V3Cr2Ga6 (Pmmn)

The starting structure is that of Zr3Cr2Ga6 (Pmmn), with Zr replaced by V.

VASP relaxed the atoms and the lattice in PBE, with PBE PAW potentials (V_pv, Cr_pv, Ga_d), a 520 eV cutoff, Gaussian smearing of 0.1 eV and 5×3×4 k-points along the computed cell's own vectors. The spins are collinear and spin–orbit coupling is left out, so no moment has an orbital part. An atom's moment is the part within a sphere round it, so the atoms' moments needn't add up to the cell's. In a test, such moments on V to Ni lay typically 0.2 to 0.4 μB from measured ordered moments. In a test, a search of spin orders like the one below ended with antiparallel spins for three in four known antiferromagnets, and with parallel ones for seven in eight ferromagnets.

Computing times, on virtual CPUs of a shared Intel Xeon server
Method | k-points | Work | Runs | Total CPU time
PBE (VASP) | 5×3×4 | 1 cell of 22 atoms, relaxed | 6 | 20 h
A total includes any relaxation, mostly from another method's geometry, and further runs for band edges, spin states, other properties or references, whose cells and meshes can differ.

The PBE formation energy is against the pure elements, each relaxed by the same method, and has no fitted corrections. In a test on known compounds, such values lay typically 0.05 eV per atom from measured enthalpies, and over 0.18 in one case of ten. It doesn't show whether the crystal is stable against other compounds.

The crystal is orthorhombic (Pmmn). Its 22-atom cell in extended XYZ format, in Å:
22
Lattice="5.0931 0 0 0 8.4089 0 0 0 7.3911" pbc="T T T"
V 2.547 6.47 6.215
V 2.547 1.939 6.215
V 0 6.143 1.176
V 0 2.266 1.176
V 2.547 4.204 2.293
V 0 0 5.098
Cr 1.273 2.102 3.696
Cr 1.273 6.307 3.696
Cr 3.82 2.102 3.696
Cr 3.82 6.307 3.696
Ga 2.547 1.693 1.575
Ga 2.547 6.716 1.575
Ga 0 2.512 5.816
Ga 0 5.897 5.816
Ga 2.547 4.204 4.801
Ga 0 0 2.59
Ga 0 4.204 3.094
Ga 2.547 0 4.297
Ga 1.318 4.204 7.371
Ga 3.775 4.204 7.371
Ga 1.228 0 0.02
Ga 3.865 0 0.02

Spin moments in μB, in the same order of atoms:
PBE: 0.94 0.94 −1.07 −1.07 0.29 −0.67 0.44 0.44 0.44 0.44 0.01 0.01 −0.02 −0.02 −0.01 −0.01 −0.01 −0.01 0.00 0.00 0.00 0.00

Net spin moment of the 22-atom cell: PBE gives 1.09 μB
Formation energy: PBE gives −0.079 eV/atom
Volume: PBE gives 14.39 Å³ per atom

In PBE the state given has antiparallel spins that don't cancel, and no gap or one of under 0.1 eV. Its spins started with sizes of 2.5 μB on V and 3 μB on Cr. The crystal was first relaxed from a start with parallel spins, and two other patterns of signs were then tried at that geometry. The lower lay 3 meV per atom of Cr or V below the first state, so it was relaxed in its turn and is the one given. The first had antiparallel spins that don't cancel, with a net moment of 1.36 μB for this cell. So small a difference leaves the true order open. The relaxation kept the symmetry of the atoms and their starting spins. Any distortions of under 0.02 Å were then averaged out.